Relaxed structures: Ti2VTe4

In Ti2VTe4, every Ti atom was replaced by Zr, Mo or Sn. Each began in the structure of Ti2VTe4, and the atoms and the lattice relaxed within its symmetry.

Sn2VTe4 (P-1), spin-polarized, relaxed in r2SCAN:
{"group": "P-1", "cell": {"a": 7.766, "b": 8.209, "c": 8.213, "alpha": 64.07, "beta": 81.75, "gamma": 63.87}, "sites": [["Sn", "2i", 0.4264, 0.299, 0.0124], ["Sn", "2i", 0.4266, 0.7989, 0.5125], ["Te", "2i", 0.1621, 0.2416, 0.3233], ["Te", "2i", 0.1622, 0.7417, 0.8233], ["Te", "2i", 0.2523, 0.6875, 0.3136], ["Te", "2i", 0.2523, 0.1875, 0.8137], ["V", "1a", 0, 0, 0], ["V", "1g", 0, 0.5, 0.5]]}

Mo2VTe4 (P-1), held on the lattice of Ti2VTe4, spin-polarized, relaxed in PBEsol:
{"group": "P-1", "cell": {"a": 3.7, "b": 6.802, "c": 7.323, "alpha": 116.35, "beta": 104.55, "gamma": 90.06}, "sites": [["Mo", "2i", 0.2512, 0.3199, 0.5062], ["Te", "2i", 0.1036, 0.4445, 0.2025], ["Te", "2i", 0.3606, 0.0291, 0.7216], ["V", "1a", 0, 0, 0]]}

Mo2VTe4 (P-1), held on the lattice of Ti2VTe4, spin-polarized, relaxed in r2SCAN (doubtful):
{"group": "P-1", "cell": {"a": 7.539, "b": 7.652, "c": 7.796, "alpha": 104.75, "beta": 104.97, "gamma": 116.6}, "sites": [["Mo", "2i", 0.1852, 0.6791, 0.9655], ["Mo", "2i", 0.1861, 0.6791, 0.4666], ["Te", "2i", 0.2357, 0.453, 0.6725], ["Te", "2i", 0.2378, 0.4548, 0.1727], ["Te", "2i", 0.2988, 0.0136, 0.3277], ["Te", "2i", 0.2989, 0.0141, 0.8283], ["V", "1a", 0, 0, 0], ["V", "1b", 0, 0, 0.5]]}
